Relaxed structures from a DFT study of interstitial P in BAs (F-43m)

They can include metastable forms and reference structures, such as a clean host or a free molecule. Learned potentials proposed many of the starting structures, and made any amorphous part.

A periodic cell (As27B27P, charge -1), relaxed in r2SCAN:
55
Lattice="-7.1767 0 7.1767 0 7.1767 7.1767 -7.1767 7.1767 0" pbc="T T T"
B -2.387 2.372 0.044
B -4.774 4.766 0.018
B -2.317 0.054 2.324
B -0.08 2.288 2.354
B -7.175 4.774 2.405
B -2.397 4.777 2.402
B -4.789 7.168 2.401
As -3.591 3.583 3.596
As -5.985 5.975 3.595
As -8.373 8.364 3.586
As -10.361 6.466 3.899
B -7.182 2.392 4.796
B -4.793 4.776 4.799
B -0.038 4.751 4.772
B -7.173 7.16 4.816
B -2.406 7.179 4.794
B -9.576 9.567 4.807
B -4.773 0.12 4.853
B -9.471 4.766 4.873
As -5.986 3.579 5.995
As -3.595 5.975 5.987
As -5.981 8.347 5.993
As -10.776 8.418 6.042
As -8.388 10.761 5.993
As -8.303 5.957 6.059
B -7.152 14.284 7.142
B -7.152 4.781 7.226
B -2.418 4.765 7.183
B -4.787 7.149 7.208
B -9.561 7.174 7.203
B -11.974 9.54 7.178
B -7.179 9.558 7.187
As -13.173 8.326 8.349
As -10.8 10.711 8.311
As -8.379 3.57 8.38
As -10.768 5.974 8.378
As -5.988 5.955 8.393
As -8.374 8.374 8.39
As -3.59 8.361 8.375
As -5.981 10.763 8.374
As -8.37 13.131 8.355
B -5.024 4.515 9.381
B -7.172 7.165 9.596
B -9.591 9.583 9.575
B -4.787 9.563 9.576
As -13.369 10.608 10.73
As -8.385 5.977 10.773
As -10.778 8.377 10.765
As -5.979 8.374 10.771
As -8.369 10.771 10.772
P -11.394 11.804 10.975
B -11.961 9.582 11.948
As -13.102 13.104 13.082
As -8.37 8.358 13.166
As -10.741 10.728 13.222

A periodic cell (As27B27P, charge +1), relaxed in r2SCAN:
55
Lattice="-7.1767 0 7.1767 0 7.1767 7.1767 -7.1767 7.1767 0" pbc="T T T"
B -0.073 2.381 2.371
B -2.432 4.787 2.416
B -4.675 7.079 2.524
As -3.618 3.585 3.585
As -6.002 5.963 3.588
As -8.386 8.348 3.575
B -2.471 7.098 4.718
B -4.82 0.032 4.806
B -2.381 2.403 4.756
B -4.82 4.761 4.795
B -7.182 7.175 4.775
B -4.802 9.557 4.767
As -6.004 3.545 6
As -8.376 5.979 5.962
As -3.626 5.958 5.957
As -10.727 8.38 5.953
As -5.992 8.372 5.965
As -8.368 10.769 5.956
B -2.369 4.813 7.143
B -0.303 7.046 7.054
B -2.479 9.578 7.134
B -11.738 9.727 7.146
B -7.187 4.791 7.172
B -9.555 7.182 7.165
B -4.801 7.172 7.159
B -7.183 9.572 7.164
B -4.83 11.988 7.176
P -7.111 1.562 7.68
As -8.467 3.66 8.341
As -10.751 5.968 8.337
As -5.99 5.983 8.354
As -8.37 8.377 8.362
As -3.623 8.373 8.354
As -5.999 10.771 8.361
As -10.652 10.871 8.361
As -8.456 13.128 8.371
As -12.478 8.57 8.631
B -4.772 4.806 9.547
B -7.191 11.975 9.547
B -7.184 7.171 9.558
B -2.434 7.181 9.567
B -9.549 9.58 9.568
B -4.806 9.574 9.56
As -8.383 5.968 10.737
As -5.999 8.375 10.746
As -13.133 10.768 10.724
As -10.724 8.361 10.798
As -8.372 10.783 10.754
As -10.798 13.178 10.777
B -7.183 4.775 11.932
B -7.209 9.549 11.929
B -9.589 11.971 11.951
As -8.554 8.346 12.973
As -10.824 10.795 13.122
As -13.209 13.186 13.158

A periodic cell (As27B27P, atomic moments summing to 0.6 μB), relaxed in r2SCAN:
55
Lattice="-7.1767 0 7.1767 0 7.1767 7.1767 -7.1767 7.1767 0" pbc="T T T"
B -2.375 0.006 2.379
As -5.983 5.983 3.574
As -8.357 8.38 3.56
P -2.505 4.293 3.845
As -4.232 3.102 3.888
B -9.549 4.794 4.777
B -11.932 7.186 4.771
B -7.169 7.191 4.782
B -9.489 9.552 4.812
B -4.932 4.795 4.871
As -3.55 5.944 5.918
As -6.049 3.598 6.045
As -8.361 5.99 5.976
As -10.734 8.358 5.995
As -5.951 8.371 5.967
As -8.289 10.764 6.009
B -4.727 7.154 7.132
B -9.546 2.407 7.167
B -11.918 4.786 7.18
B -7.17 4.797 7.183
B -14.327 7.179 7.169
B -9.556 7.183 7.182
B -11.948 9.572 7.181
B -7.14 9.572 7.178
B -9.54 11.952 7.166
As -8.309 3.59 8.319
As -5.932 5.987 8.332
As -8.349 8.388 8.348
As -3.559 8.362 8.329
As -5.974 10.778 8.334
As -10.728 5.989 8.363
As -13.129 8.367 8.37
As -10.743 10.768 8.357
As -8.358 13.159 8.351
B -9.313 4.947 9.387
B -4.883 9.469 9.421
B -7.098 7.226 9.494
B -11.929 7.164 9.576
B -14.326 9.577 9.556
B -9.548 9.574 9.556
B -11.934 11.968 9.553
B -7.166 11.963 9.554
As -8.196 6.13 10.715
As -6.002 8.338 10.724
As -10.738 8.377 10.75
As -13.127 10.774 10.747
As -10.744 13.163 10.748
As -8.359 10.768 10.752
B -9.525 7.194 11.93
B -11.937 9.572 11.952
B -7.178 9.566 11.959
B -14.286 11.99 11.954
As -8.36 8.375 13.149
As -10.741 10.77 13.143
As -13.101 13.173 13.156

A periodic cell (As27B27P, atomic moments summing to 0.6 μB), relaxed in r2SCAN:
55
Lattice="-7.1767 0 7.1767 0 7.1767 7.1767 -7.1767 7.1767 0" pbc="T T T"
B -4.782 4.792 0.01
As -6.314 8.001 2
B -4.769 2.397 2.398
B -7.147 4.794 2.403
B -9.555 7.187 2.41
B -4.669 7.1 2.545
B -7.295 9.634 2.654
As -3.566 3.59 3.587
As -5.941 5.922 3.667
As -8.465 8.392 3.718
B -9.558 4.78 4.79
B -4.716 4.811 4.789
B -7.178 7.168 4.836
B -2.434 7.155 4.758
B -9.585 9.584 4.839
B -4.772 9.57 4.811
B -7.18 11.961 4.802
As -5.937 3.686 5.891
As -10.716 8.359 5.936
As -8.369 5.962 6.007
As -3.571 5.984 5.992
As -5.972 8.372 6.001
As -8.373 10.773 6.006
B -4.625 2.481 6.983
B -7.142 4.774 7.191
B -9.567 7.177 7.194
B -4.772 7.174 7.193
B -2.377 9.543 7.177
B -7.17 9.573 7.194
B -9.561 11.968 7.214
P -6.226 1.637 7.278
As -8.321 3.534 8.378
As -10.763 5.985 8.378
As -5.972 5.979 8.377
As -8.368 8.372 8.377
As -3.577 8.37 8.376
As -10.761 10.756 8.364
As -5.969 10.768 8.377
As -8.331 13.186 8.363
B -9.544 4.761 9.554
B -7.174 7.173 9.577
B -9.567 9.564 9.57
B -11.966 11.944 9.57
As -8.369 10.776 10.739
As -10.75 13.142 10.744
As -8.375 5.971 10.758
As -10.739 8.384 10.786
As -5.971 8.373 10.755
As -13.15 10.788 10.816
B -7.173 9.585 11.932
B -11.936 14.346 11.936
As -8.449 8.354 13.053
As -13.129 13.128 13.103
As -10.749 10.766 13.17
B -7.194 7.162 14.133

A periodic cell (As27B27P, charge -1), relaxed in r2SCAN:
55
Lattice="-7.1767 0 7.1767 0 7.1767 7.1767 -7.1767 7.1767 0" pbc="T T T"
P -7.02 7.875 1.51
B -0.297 2.364 2.382
B -2.389 4.757 2.369
As -5.976 6.049 3.485
As -3.611 3.587 3.567
As -8.53 8.369 3.644
B -4.835 4.806 4.736
B -7.204 7.183 4.742
B -4.796 9.527 4.743
B -2.443 2.388 4.802
B -2.359 7.15 4.8
As -5.969 3.567 5.948
As -8.363 5.951 5.927
As -3.61 5.964 5.936
As -10.745 8.341 5.918
As -5.997 8.355 5.941
As -8.379 10.752 5.947
B -4.614 2.448 7.023
B -2.418 4.762 7.119
B -9.552 7.144 7.135
B -0.205 7.108 7.066
B -4.807 7.158 7.142
B -7.186 9.551 7.147
B -2.437 9.565 7.127
B -7.184 4.751 7.153
B -4.803 11.96 7.163
As -8.43 3.597 8.319
As -10.715 5.921 8.333
As -5.989 5.953 8.336
As -8.368 8.352 8.342
As -3.619 8.357 8.334
As -10.702 10.798 8.313
As -5.996 10.754 8.34
As -8.481 13.074 8.319
As -12.29 8.776 8.684
B -4.819 4.724 9.524
B -7.181 7.148 9.548
B -4.801 9.561 9.548
B -7.184 11.972 9.519
B -11.685 7.101 9.614
B -2.477 7.133 9.558
B -9.528 9.568 9.558
As -8.363 5.947 10.749
As -5.991 8.356 10.737
As -13.213 10.666 10.679
As -8.345 10.77 10.731
As -10.832 13.108 10.733
As -10.64 8.334 10.822
B -7.177 9.555 11.942
B -14.329 11.922 11.943
B -9.588 11.94 11.923
B -4.813 7.157 11.951
As -8.408 8.374 13.096
As -10.808 10.754 13.106
As -13.192 13.166 13.157

A periodic cell (As27B27P, charge +1), relaxed in HSE06:
55
Lattice="-7.1767 0 7.1767 0 7.1767 7.1767 -7.1767 7.1767 0" pbc="T T T"
B -2.512 4.834 2.388
B -4.805 7.163 2.423
P -0.955 2.864 3.111
As -3.679 3.571 3.6
As -6.021 5.966 3.577
As -8.718 8.047 3.77
B -0.012 4.743 4.745
B -4.84 4.777 4.802
B -7.204 7.129 4.804
B -2.407 7.146 4.784
B -4.748 9.542 4.804
B -9.72 9.52 4.889
As -6.022 8.379 5.949
As -6.009 3.559 5.984
As -8.404 5.952 6.011
As -3.617 5.962 5.968
As -10.862 8.339 6.036
As -8.4 10.726 5.967
B -4.821 7.173 7.149
B -2.451 9.52 7.144
B -4.795 2.388 7.184
B -7.158 4.777 7.186
B -2.402 4.766 7.153
B -9.611 7.163 7.198
B -0.048 7.176 7.195
B -7.212 9.55 7.174
B -4.837 11.95 7.18
As -8.569 3.702 8.205
As -13.102 8.33 8.316
As -10.843 5.99 8.361
As -5.983 5.986 8.374
As -8.397 8.354 8.366
As -3.645 8.358 8.365
As -6.026 10.748 8.363
As -10.751 10.755 8.352
As -8.404 13.13 8.36
B -4.681 4.857 9.528
B -2.503 7.082 9.521
B -13.755 9.692 9.529
B -7.206 7.162 9.567
B -9.582 9.552 9.569
B -4.844 9.552 9.573
B -7.213 11.944 9.57
As -8.4 5.962 10.741
As -10.762 8.351 10.763
As -6.023 8.354 10.764
As -8.4 10.747 10.763
As -12.876 10.922 10.799
As -10.784 13.146 10.78
B -4.834 7.163 11.975
B -7.209 9.554 11.967
B -9.584 11.938 11.975
As -8.4 8.351 13.146
As -10.795 10.757 13.165
As -13.203 13.152 13.155

A periodic cell (As27B27P, net moment 1 μB), relaxed in HSE06:
55
Lattice="-7.1767 0 7.1767 0 7.1767 7.1767 -7.1767 7.1767 0" pbc="T T T"
P -6.981 7.584 1.441
B -4.775 2.4 2.383
As -5.98 6.016 3.54
As -3.583 3.6 3.572
As -8.392 8.382 3.593
B -4.802 4.812 4.746
B -4.797 0.012 4.792
B -7.163 2.384 4.785
B -2.388 2.391 4.771
B -9.56 4.793 4.781
B -7.167 7.194 4.775
As -5.973 3.613 5.942
As -3.604 5.989 5.94
As -10.735 8.372 5.943
As -8.362 10.752 5.949
As -8.354 5.99 5.96
As -5.969 8.383 5.965
B -4.649 2.511 7.041
B -0.236 6.984 6.988
B -2.443 4.737 7.091
B -9.555 2.392 7.178
B -11.961 4.809 7.19
B -7.158 4.794 7.167
B -9.546 7.189 7.166
B -4.779 7.183 7.163
B -7.165 9.574 7.165
As -10.704 10.819 8.341
As -8.537 12.993 8.329
As -8.346 3.593 8.351
As -10.735 5.998 8.359
As -5.967 5.99 8.358
As -8.353 8.382 8.361
As -3.585 8.372 8.357
As -5.977 10.769 8.358
As -12.514 8.911 8.686
B -7.188 11.949 9.546
B -7.185 2.465 9.626
B -9.546 4.786 9.566
B -4.777 4.798 9.564
B -7.165 7.179 9.564
B -2.419 7.159 9.561
B -9.535 9.58 9.57
B -11.8 7.187 9.657
As -5.971 8.38 10.749
As -8.355 5.985 10.761
As -10.67 8.381 10.83
As -13.147 10.817 10.805
As -8.353 10.767 10.764
As -10.78 13.162 10.769
B -9.545 7.179 11.969
B -11.937 9.584 11.976
B -14.338 11.971 11.971
As -8.401 8.376 13.114
As -13.163 13.15 13.141
As -10.752 10.785 13.166

A periodic cell (As27B27P, charge -1), relaxed in HSE06:
55
Lattice="-7.1767 0 7.1767 0 7.1767 7.1767 -7.1767 7.1767 0" pbc="T T T"
B -2.381 4.731 2.351
B -4.746 7.071 2.534
B -7.276 9.631 2.692
As -3.589 3.569 3.561
As -6.012 5.936 3.582
As -8.43 8.333 3.642
B -4.78 4.808 4.732
B -7.203 7.131 4.803
B -2.438 7.104 4.77
B -9.582 9.543 4.782
B -4.792 9.547 4.832
B -7.209 11.969 4.841
As -5.979 3.641 5.84
As -10.747 8.322 5.881
As -8.392 5.925 5.985
As -3.608 5.943 5.971
As -6.001 8.338 5.988
As -8.403 10.746 5.99
B -4.773 2.37 6.87
B -0.081 7.058 6.977
B -7.162 4.73 7.164
B -9.601 7.149 7.161
B -4.802 7.136 7.179
B -7.203 9.538 7.179
B -2.391 9.504 7.177
B -9.591 11.936 7.202
B -4.801 11.946 7.18
P -6.435 1.511 7.292
As -10.837 10.682 8.319
As -8.369 13.155 8.328
As -8.312 3.483 8.373
As -5.997 5.937 8.361
As -10.797 5.973 8.373
As -8.403 8.337 8.358
As -3.604 8.337 8.359
As -5.997 10.739 8.358
As -12.782 8.766 9.222
B -7.196 11.943 9.545
B -7.203 7.136 9.555
B -9.618 9.517 9.553
B -4.796 9.543 9.559
B -12 11.902 9.567
B -9.57 14.33 9.558
As -8.396 5.934 10.75
As -6.002 8.34 10.733
As -8.411 10.733 10.702
As -10.773 13.104 10.714
As -10.736 8.308 10.83
As -13.205 10.83 10.897
B -4.791 7.123 11.91
B -7.218 9.547 11.902
B -9.584 11.918 11.947
As -8.476 8.306 13.045
As -13.163 13.111 13.117
As -10.76 10.735 13.178

A periodic cell (As27B27P, charge -3), relaxed in HSE06:
55
Lattice="-7.1767 0 7.1767 0 7.1767 7.1767 -7.1767 7.1767 0" pbc="T T T"
B -2.333 2.315 0.088
B -4.781 4.792 0.092
B -2.308 0.089 2.313
B -0.132 2.274 2.299
B -7.173 4.79 2.408
B -2.401 4.777 2.398
B -4.779 7.172 2.399
As -3.598 3.591 3.588
As -5.981 6 3.6
As -8.372 8.362 3.577
B -4.749 0.043 4.749
B -7.193 2.41 4.787
B -2.398 2.392 4.786
B -0.081 4.74 4.777
B -4.798 4.785 4.801
B -7.131 7.232 4.814
B -2.43 7.185 4.79
As -5.995 3.593 5.997
As -8.338 5.996 5.955
As -3.604 5.986 5.999
As -10.766 8.383 5.989
As -5.939 8.424 5.978
As -8.405 10.773 5.997
B -7.178 4.774 7.227
B -9.561 7.168 7.174
B -4.801 7.17 7.225
B -11.959 9.583 7.199
B -7.177 9.576 7.184
B -9.579 11.956 7.196
As -13.17 8.336 8.33
As -8.334 13.166 8.332
As -8.38 3.549 8.372
As -5.95 5.918 8.445
As -10.783 6 8.394
As -8.371 8.357 8.364
As -3.582 8.368 8.36
As -10.755 10.781 8.392
As -5.99 10.771 8.382
B -7.176 7.154 9.586
B -9.56 9.549 9.561
B -4.788 9.569 9.57
B -11.812 11.983 9.703
As -10.648 13.425 10.623
As -10.805 8.368 10.744
As -13.567 10.543 10.72
As -8.386 10.778 10.743
As -8.396 5.979 10.771
As -5.992 8.379 10.766
P -11.448 11.285 11.475
B -12.099 9.545 11.768
B -9.68 11.943 11.818
As -13.054 13.04 13.027
As -8.371 8.351 13.155
As -10.373 11.044 13.643
B -14.285 14.279 14.27

A periodic cell (As27B27P, charge +1), relaxed in DD-RSH-CAM:
55
Lattice="-7.1767 0 7.1767 0 7.1767 7.1767 -7.1767 7.1767 0" pbc="T T T"
B -2.511 4.835 2.388
B -4.805 7.163 2.423
P -0.958 2.873 3.118
As -3.678 3.571 3.6
As -6.021 5.964 3.575
As -8.716 8.045 3.772
B -0.014 4.743 4.746
B -4.839 4.777 4.803
B -7.201 7.128 4.804
B -2.408 7.146 4.785
B -4.749 9.541 4.805
B -9.72 9.52 4.89
As -6.008 3.558 5.983
As -8.403 5.951 6.011
As -3.617 5.962 5.969
As -10.862 8.338 6.036
As -6.021 8.379 5.951
As -8.399 10.726 5.966
B -4.821 7.173 7.149
B -2.45 9.52 7.144
B -4.796 2.387 7.184
B -7.156 4.777 7.185
B -2.402 4.764 7.153
B -9.611 7.163 7.198
B -0.049 7.176 7.195
B -7.212 9.549 7.175
B -4.838 11.95 7.179
As -8.568 3.704 8.203
As -13.104 8.33 8.316
As -10.843 5.99 8.359
As -5.982 5.987 8.375
As -8.398 8.353 8.366
As -3.644 8.359 8.364
As -6.025 10.748 8.363
As -10.752 10.754 8.352
As -8.404 13.129 8.36
B -4.682 4.857 9.529
B -2.501 7.082 9.52
B -13.761 9.691 9.53
B -7.206 7.162 9.568
B -9.582 9.552 9.569
B -4.843 9.552 9.573
B -7.213 11.943 9.57
As -8.399 5.963 10.741
As -10.763 8.351 10.762
As -6.022 8.354 10.764
As -8.4 10.747 10.763
As -12.879 10.921 10.801
As -10.783 13.146 10.78
B -4.834 7.163 11.974
B -7.208 9.554 11.966
B -9.584 11.937 11.975
As -8.4 8.351 13.144
As -10.795 10.757 13.164
As -13.203 13.152 13.155

A periodic cell (As27B27P, net moment 1 μB), relaxed in DD-RSH-CAM:
55
Lattice="-7.1767 0 7.1767 0 7.1767 7.1767 -7.1767 7.1767 0" pbc="T T T"
P -6.983 7.581 1.449
B -4.775 2.4 2.384
As -5.983 6.017 3.538
As -3.583 3.6 3.572
As -8.391 8.38 3.591
B -4.803 4.814 4.745
B -4.797 0.012 4.792
B -7.163 2.383 4.785
B -2.386 2.39 4.77
B -9.56 4.792 4.781
B -7.167 7.194 4.776
As -5.974 3.615 5.94
As -3.605 5.99 5.94
As -10.734 8.371 5.941
As -8.361 10.752 5.948
As -8.355 5.99 5.958
As -5.969 8.382 5.964
B -4.649 2.512 7.036
B -0.233 6.986 6.992
B -2.443 4.737 7.092
B -9.556 2.392 7.179
B -11.961 4.809 7.19
B -7.159 4.794 7.167
B -9.546 7.189 7.165
B -4.78 7.184 7.164
B -7.165 9.573 7.165
As -10.706 10.818 8.341
As -8.536 12.994 8.332
As -8.346 3.594 8.35
As -10.736 5.998 8.357
As -5.968 5.99 8.358
As -8.353 8.381 8.36
As -3.586 8.372 8.357
As -5.977 10.769 8.358
As -12.51 8.916 8.688
B -7.188 11.948 9.546
B -7.186 2.465 9.625
B -9.546 4.786 9.566
B -4.777 4.798 9.564
B -7.166 7.179 9.564
B -2.42 7.159 9.562
B -9.536 9.579 9.569
B -11.801 7.185 9.656
As -5.971 8.38 10.749
As -8.355 5.985 10.761
As -10.671 8.381 10.829
As -13.146 10.815 10.803
As -8.354 10.766 10.763
As -10.781 13.161 10.769
B -9.545 7.181 11.97
B -11.937 9.584 11.976
B -14.337 11.971 11.971
As -8.4 8.377 13.116
As -13.161 13.151 13.142
As -10.753 10.785 13.165

A periodic cell (As27B27P, charge -1), relaxed in DD-RSH-CAM:
55
Lattice="-7.1767 0 7.1767 0 7.1767 7.1767 -7.1767 7.1767 0" pbc="T T T"
B -2.38 4.729 2.351
B -4.745 7.068 2.527
B -7.276 9.632 2.687
As -3.588 3.569 3.562
As -6.012 5.936 3.58
As -8.429 8.333 3.641
B -4.779 4.808 4.734
B -7.202 7.132 4.801
B -2.44 7.103 4.77
B -9.581 9.543 4.783
B -4.793 9.547 4.83
B -7.209 11.969 4.842
As -5.979 3.641 5.843
As -10.747 8.322 5.883
As -8.391 5.925 5.983
As -3.609 5.943 5.972
As -6.001 8.338 5.988
As -8.403 10.746 5.991
B -4.772 2.369 6.877
B -0.082 7.057 6.982
B -7.162 4.731 7.165
B -9.599 7.148 7.161
B -4.802 7.137 7.18
B -7.203 9.538 7.18
B -2.393 9.505 7.177
B -9.59 11.936 7.204
B -4.801 11.945 7.18
P -6.441 1.515 7.282
As -10.836 10.683 8.322
As -8.371 13.154 8.331
As -8.312 3.482 8.369
As -5.997 5.938 8.361
As -10.795 5.97 8.37
As -8.402 8.337 8.358
As -3.604 8.338 8.36
As -5.997 10.739 8.358
As -12.778 8.768 9.214
B -7.196 11.942 9.546
B -7.203 7.136 9.557
B -9.616 9.517 9.555
B -4.797 9.543 9.56
B -12 11.903 9.569
B -9.571 14.33 9.559
As -8.395 5.934 10.749
As -6.002 8.34 10.734
As -8.41 10.732 10.703
As -10.774 13.105 10.715
As -10.738 8.308 10.826
As -13.205 10.83 10.895
B -4.792 7.124 11.912
B -7.217 9.546 11.905
B -9.583 11.918 11.947
As -8.478 8.307 13.046
As -13.163 13.112 13.119
As -10.761 10.734 13.176

A periodic cell (As27B27P, charge -3), relaxed in DD-RSH-CAM:
55
Lattice="-7.1767 0 7.1767 0 7.1767 7.1767 -7.1767 7.1767 0" pbc="T T T"
B -2.302 2.298 0.114
B -4.761 4.761 0.084
B -2.275 0.118 2.315
B -0.13 2.274 2.302
B -4.774 2.393 2.404
B -7.175 4.787 2.421
B -2.396 4.773 2.405
B -4.783 7.177 2.417
As -3.596 3.596 3.603
As -5.987 5.995 3.609
As -8.373 8.377 3.588
B -4.749 0.057 4.764
B -7.195 2.409 4.791
B -2.4 2.399 4.792
B -0.068 4.747 4.768
B -4.797 4.791 4.808
B -7.172 7.211 4.792
B -2.408 7.186 4.796
As -5.997 3.592 5.995
As -8.381 5.969 5.956
As -3.599 5.997 5.999
As -10.773 8.387 5.987
As -5.956 8.412 5.961
As -8.394 10.774 5.992
B -7.187 4.777 7.221
B -9.571 7.169 7.176
B -4.79 7.183 7.226
B -11.957 9.579 7.189
B -7.172 9.577 7.183
B -9.583 11.959 7.194
As -13.164 8.334 8.333
As -8.333 13.162 8.337
As -8.378 3.562 8.368
As -5.96 5.939 8.44
As -10.768 5.987 8.389
As -8.373 8.368 8.366
As -3.562 8.367 8.373
As -10.764 10.765 8.379
As -5.987 10.769 8.392
B -7.173 7.17 9.591
B -9.561 9.554 9.563
B -11.921 11.915 9.643
As -13.538 10.629 10.633
As -10.646 13.503 10.624
As -8.387 5.986 10.774
As -10.784 8.376 10.764
As -5.988 8.385 10.772
As -8.391 10.787 10.755
P -11.433 11.389 11.36
B -11.917 9.656 11.898
B -9.687 11.925 11.879
As -13.048 13.04 13.052
As -8.346 8.34 13.173
As -10.61 10.717 13.528
B -14.271 14.268 14.284

A periodic cell (As27B27P, charge -1), relaxed in HSE06:
55
Lattice="-7.1767 0 7.1767 0 7.1767 7.1767 -7.1767 7.1767 0" pbc="T T T"
P -7.002 7.891 1.523
B -0.31 2.37 2.391
B -2.391 4.757 2.369
As -5.977 6.048 3.483
As -3.615 3.585 3.564
As -8.536 8.37 3.642
B -4.834 4.806 4.735
B -7.203 7.184 4.739
B -4.794 9.523 4.739
B -2.448 2.386 4.8
B -2.353 7.149 4.803
As -5.966 3.566 5.95
As -8.362 5.951 5.927
As -3.607 5.965 5.935
As -10.749 8.34 5.918
As -5.996 8.354 5.939
As -8.381 10.748 5.942
B -4.607 2.45 7.025
B -2.414 4.763 7.116
B -9.551 7.146 7.134
B -0.21 7.114 7.078
B -4.806 7.156 7.141
B -7.186 9.551 7.144
B -2.443 9.565 7.126
B -7.185 4.747 7.154
B -4.803 11.964 7.164
As -8.44 3.595 8.317
As -10.709 5.92 8.333
As -5.989 5.951 8.335
As -8.366 8.35 8.339
As -3.622 8.357 8.335
As -10.695 10.802 8.313
As -5.998 10.755 8.335
As -8.486 13.075 8.318
As -12.272 8.774 8.687
B -4.818 4.722 9.521
B -7.181 7.146 9.547
B -4.806 9.561 9.547
B -7.186 11.974 9.517
B -11.676 7.098 9.617
B -2.477 7.134 9.559
B -9.526 9.566 9.556
As -8.362 5.945 10.746
As -5.994 8.355 10.737
As -13.211 10.658 10.673
As -8.346 10.772 10.73
As -10.834 13.107 10.734
As -10.634 8.332 10.823
B -7.177 9.556 11.944
B -14.33 11.918 11.939
B -9.589 11.941 11.924
B -4.817 7.156 11.953
As -8.409 8.376 13.101
As -10.813 10.757 13.104
As -13.2 13.166 13.161

A periodic cell (As27B27P, charge -1), relaxed in DD-RSH-CAM:
55
Lattice="-7.1767 0 7.1767 0 7.1767 7.1767 -7.1767 7.1767 0" pbc="T T T"
P -7.012 7.879 1.526
B -0.301 2.371 2.391
B -2.389 4.757 2.37
As -5.981 6.049 3.482
As -3.614 3.585 3.564
As -8.533 8.371 3.643
B -4.835 4.808 4.734
B -7.204 7.184 4.741
B -4.793 9.524 4.741
B -2.447 2.388 4.802
B -2.353 7.149 4.802
As -5.968 3.568 5.947
As -8.363 5.952 5.927
As -3.608 5.965 5.934
As -10.75 8.34 5.918
As -5.996 8.355 5.94
As -8.379 10.748 5.942
B -4.614 2.45 7.023
B -2.416 4.761 7.115
B -9.553 7.146 7.135
B -0.205 7.112 7.074
B -4.805 7.157 7.142
B -7.186 9.55 7.145
B -2.44 9.565 7.127
B -7.184 4.749 7.154
B -4.802 11.963 7.164
As -8.436 3.594 8.317
As -10.712 5.921 8.333
As -5.988 5.952 8.334
As -8.367 8.35 8.339
As -3.619 8.358 8.335
As -10.699 10.8 8.313
As -5.998 10.755 8.335
As -8.485 13.073 8.318
As -12.281 8.779 8.69
B -4.817 4.723 9.522
B -7.18 7.147 9.547
B -4.805 9.561 9.547
B -7.187 11.972 9.517
B -11.682 7.098 9.619
B -2.474 7.134 9.558
B -9.529 9.565 9.555
As -8.361 5.945 10.746
As -5.993 8.355 10.736
As -13.208 10.66 10.675
As -8.347 10.771 10.729
As -10.832 13.108 10.733
As -10.636 8.332 10.823
B -7.178 9.556 11.942
B -14.328 11.918 11.94
B -9.588 11.941 11.924
B -4.815 7.156 11.952
As -8.407 8.376 13.101
As -10.811 10.757 13.105
As -13.197 13.165 13.159

A periodic cell (As27B27P, atomic moments summing to 0.5 μB), relaxed in r2SCAN:
55
Lattice="-7.1767 0 7.1767 0 7.1767 7.1767 -7.1767 7.1767 0" pbc="T T T"
B -4.779 4.774 0.01
B -7.19 7.178 0.028
B -4.768 2.38 2.411
B -7.162 4.76 2.405
B -4.79 7.183 2.41
P -1.451 2.259 2.823
As -3.595 3.603 3.593
As -5.955 5.957 3.585
As -8.705 7.741 4.053
B -7.156 2.38 4.794
B -9.557 4.751 4.805
B -4.767 4.776 4.803
B -2.383 7.168 4.795
B -4.78 9.559 4.785
B -7.179 11.944 4.784
B -7.068 7.059 4.899
B -9.627 9.557 4.866
As -5.947 3.578 5.973
As -8.328 5.932 6.03
As -3.578 5.974 5.989
As -10.812 8.352 6.036
As -5.954 8.369 5.994
As -8.358 10.733 5.981
B -7.075 4.85 7.127
B -9.529 2.409 7.162
B -9.555 7.165 7.198
B -4.745 7.19 7.202
B -11.962 9.543 7.206
B -7.163 9.552 7.189
B -9.561 11.934 7.178
As -8.311 3.757 8.201
As -10.769 5.99 8.373
As -5.938 5.997 8.371
As -13.152 8.379 8.372
As -8.361 8.361 8.381
As -3.528 8.376 8.409
As -10.761 10.742 8.377
As -5.965 10.746 8.38
As -8.366 13.119 8.382
B -6.977 2.634 9.388
B -9.554 4.824 9.553
B -7.156 7.171 9.577
B -9.559 9.555 9.579
B -11.97 11.923 9.572
B -9.671 14.161 9.59
As -8.361 5.982 10.76
As -10.757 8.365 10.771
As -5.963 8.361 10.771
As -8.362 10.745 10.772
As -13.116 10.794 10.761
As -10.842 13.046 10.775
B -11.975 14.321 11.984
As -8.362 8.369 13.154
As -10.762 10.745 13.159
As -13.173 13.143 13.174

A periodic cell (As27B27P, atomic moments summing to 0.5 μB), relaxed in r2SCAN:
55
Lattice="-7.1767 0 7.1767 0 7.1767 7.1767 -7.1767 7.1767 0" pbc="T T T"
B -4.787 2.386 2.427
B -7.16 4.789 2.42
B -2.397 4.763 2.384
B -9.56 7.191 2.422
B -4.71 7.142 2.504
B -7.199 9.638 2.514
As -3.585 3.587 3.605
As -5.977 5.984 3.615
As -8.364 8.374 3.618
B -2.461 7.13 4.749
B -7.183 2.374 4.823
B -9.56 4.788 4.81
B -4.772 4.799 4.808
B -11.978 7.169 4.825
B -7.171 7.177 4.816
B -9.553 9.571 4.81
B -4.779 9.568 4.818
B -7.212 11.895 4.759
As -5.957 3.616 6
As -8.367 5.981 6.006
As -3.592 5.974 6
As -10.74 8.39 6.002
As -5.976 8.373 6.006
As -8.374 10.757 6
P -6.268 1.013 6.936
B -0.302 6.861 6.928
B -7.163 4.784 7.205
B -9.565 7.183 7.204
B -4.781 7.174 7.204
B -2.398 9.54 7.203
B -7.174 9.567 7.204
B -11.82 9.705 7.227
B -9.53 11.994 7.21
B -4.805 11.952 7.203
As -8.351 3.56 8.374
As -10.778 5.988 8.376
As -5.975 5.983 8.396
As -8.367 8.373 8.394
As -3.593 8.37 8.401
As -5.98 10.758 8.399
As -10.67 10.855 8.405
As -8.387 13.142 8.414
As -12.802 8.713 8.852
B -7.178 7.171 9.594
B -9.544 9.577 9.601
B -11.947 11.981 9.604
As -8.389 5.958 10.754
As -10.732 8.364 10.807
As -5.984 8.367 10.787
As -13.159 10.799 10.813
As -8.354 10.766 10.788
As -10.758 13.175 10.791
As -8.531 8.323 13.063
As -13.199 13.01 13.077
As -10.757 10.767 13.179
